Relaxed structures: ScNbC2

Biaxial strain was applied to ScNbC2 in the (11-20) plane. Positive strain is tensile. Indices refer to the conventional cell of the ordered crystal (R-3m). On the cubic axes of the simpler crystal in which Sc and Nb aren't told apart, (11-20) is of the type {110}. The atoms and the rest of the lattice relaxed, so that the only stress is the imposed one.

ScNbC2 (R-3m), -1% biaxial strain in the (11-20) plane, relaxed in PBEsol (VASP):
{"group": "C2/m", "cell": {"a": 5.445, "b": 3.193, "c": 5.515, "beta": 109.21}, "sites": [["C", "4i", 0.2455, 0, 0.7371], ["Nb", "2d", 0, 0.5, 0.5], ["Sc", "2a", 0, 0, 0]]}

ScNbC2 (R-3m), -2% biaxial strain in the (11-20) plane, relaxed in PBEsol (VASP):
{"group": "C2/m", "cell": {"a": 5.39, "b": 3.211, "c": 5.459, "beta": 109.21}, "sites": [["C", "4i", 0.2456, 0, 0.7378], ["Nb", "2d", 0, 0.5, 0.5], ["Sc", "2a", 0, 0, 0]]}

ScNbC2 (R-3m), -3% biaxial strain in the (11-20) plane, relaxed in PBEsol (VASP):
{"group": "C2/m", "cell": {"a": 5.335, "b": 3.23, "c": 5.404, "beta": 109.21}, "sites": [["C", "4i", 0.2457, 0, 0.7385], ["Nb", "2d", 0, 0.5, 0.5], ["Sc", "2a", 0, 0, 0]]}

ScNbC2 (R-3m), -3% biaxial strain in the (11-20) plane, other dimensions held, relaxed in PBEsol (VASP):
{"group": "C2/m", "cell": {"a": 5.335, "b": 3.175, "c": 5.404, "beta": 109.21}, "sites": [["C", "4i", 0.246, 0, 0.739], ["Nb", "2d", 0, 0.5, 0.5], ["Sc", "2a", 0, 0, 0]]}
